Relaxed structures: Cu2CdSnS4

In Cu2CdSnS4, one Cu atom in 8 was replaced by Mn or Pd. All runs used one cell of 32 atoms, in which the atoms and the lattice relaxed.

Mn substituting for Cu in Cu2CdSnS4 (I-42m), 1 in 8, spin-polarized, relaxed in r2SCAN:
{"group": "I-4", "cell": {"a": 7.942, "c": 21.969}, "sites": [["Cd", "8g", 0.2452, 0.7509, 0.6271], ["Cu", "2b", 0, 0, 0.5], ["Cu", "2c", 0, 0.5, 0.25], ["Cu", "2d", 0, 0.5, 0.75], ["Cu", "4e", 0, 0, 0.2497], ["Cu", "4f", 0, 0.5, 0.503], ["Mn", "2a", 0, 0, 0], ["S", "8g", 0.0052, 0.2486, 0.5549], ["S", "8g", 0.0055, 0.2586, 0.0574], ["S", "8g", 0.006, 0.7499, 0.8044], ["S", "8g", 0.0065, 0.7502, 0.3039], ["Sn", "8g", 0.2449, 0.2495, 0.6266]]}

Mn substituting for Cu in Cu2CdSnS4 (I-42m), 1 in 8, spin-polarized, relaxed in PBEsol:
{"group": "I-4", "cell": {"a": 7.852, "c": 21.815}, "sites": [["Cd", "8g", 0.2463, 0.7496, 0.6264], ["Cu", "2b", 0, 0, 0.5], ["Cu", "2c", 0, 0.5, 0.25], ["Cu", "2d", 0, 0.5, 0.75], ["Cu", "4e", 0, 0, 0.2496], ["Cu", "4f", 0, 0.5, 0.5024], ["Mn", "2a", 0, 0, 0], ["S", "8g", 0.0031, 0.7503, 0.3031], ["S", "8g", 0.0033, 0.2558, 0.0553], ["S", "8g", 0.0039, 0.2488, 0.5541], ["S", "8g", 0.0049, 0.7498, 0.8037], ["Sn", "8g", 0.2467, 0.2484, 0.6262]]}

Mn substituting for Cu in Cu2CdSnS4 (I-42m), 1 in 8, spin-polarized, relaxed in r2SCAN+rVV10:
{"group": "I-4", "cell": {"a": 7.909, "c": 21.853}, "sites": [["Cd", "8g", 0.2452, 0.7508, 0.6271], ["Cu", "2b", 0, 0, 0.5], ["Cu", "2c", 0, 0.5, 0.25], ["Cu", "2d", 0, 0.5, 0.75], ["Cu", "4e", 0, 0, 0.2496], ["Cu", "4f", 0, 0.5, 0.503], ["Mn", "2a", 0, 0, 0], ["S", "8g", 0.005, 0.2486, 0.5548], ["S", "8g", 0.0051, 0.2587, 0.0572], ["S", "8g", 0.0058, 0.7499, 0.8043], ["S", "8g", 0.0061, 0.7503, 0.3036], ["Sn", "8g", 0.245, 0.2493, 0.6266]]}

Pd substituting for Cu in Cu2CdSnS4 (I-42m), 1 in 8, spin-polarized, relaxed in r2SCAN:
{"group": "I-4", "cell": {"a": 7.892, "c": 21.966}, "sites": [["Cd", "8g", 0.247, 0.7502, 0.6259], ["Cu", "2b", 0, 0, 0.5], ["Cu", "2c", 0, 0.5, 0.25], ["Cu", "2d", 0, 0.5, 0.75], ["Cu", "4e", 0, 0, 0.2477], ["Cu", "4f", 0, 0.5, 0.0011], ["Pd", "2a", 0, 0, 0], ["S", "8g", 0.0061, 0.7528, 0.3033], ["S", "8g", 0.007, 0.2583, 0.0579], ["S", "8g", 0.0096, 0.2498, 0.5554], ["S", "8g", 0.01, 0.7486, 0.8059], ["Sn", "8g", 0.2451, 0.7502, 0.374]]}

Pd substituting for Cu in Cu2CdSnS4 (I-42m), 1 in 8, spin-polarized, relaxed in PBEsol:
{"group": "I-4", "cell": {"a": 7.813, "c": 21.883}, "sites": [["Cd", "8g", 0.2464, 0.7508, 0.6259], ["Cu", "2b", 0, 0, 0.5], ["Cu", "2c", 0, 0.5, 0.25], ["Cu", "2d", 0, 0.5, 0.75], ["Cu", "4e", 0, 0, 0.2475], ["Cu", "4f", 0, 0.5, 0.0007], ["Pd", "2a", 0, 0, 0], ["S", "8g", 0.0038, 0.7528, 0.3023], ["S", "8g", 0.0041, 0.2574, 0.0566], ["S", "8g", 0.0074, 0.7485, 0.8051], ["S", "8g", 0.0078, 0.2498, 0.5543], ["Sn", "8g", 0.2451, 0.7497, 0.374]]}

Pd substituting for Cu in Cu2CdSnS4 (I-42m), 1 in 8, spin-polarized, relaxed in r2SCAN+rVV10:
{"group": "I-4", "cell": {"a": 7.86, "c": 21.851}, "sites": [["Cd", "8g", 0.2467, 0.7502, 0.6259], ["Cu", "2b", 0, 0, 0.5], ["Cu", "2c", 0, 0.5, 0.25], ["Cu", "2d", 0, 0.5, 0.75], ["Cu", "4e", 0, 0, 0.2475], ["Cu", "4f", 0, 0.5, 0.0009], ["Pd", "2a", 0, 0, 0], ["S", "8g", 0.0056, 0.7529, 0.303], ["S", "8g", 0.0064, 0.2586, 0.0576], ["S", "8g", 0.0095, 0.2498, 0.5551], ["S", "8g", 0.0099, 0.7485, 0.8058], ["Sn", "8g", 0.2448, 0.75, 0.374]]}
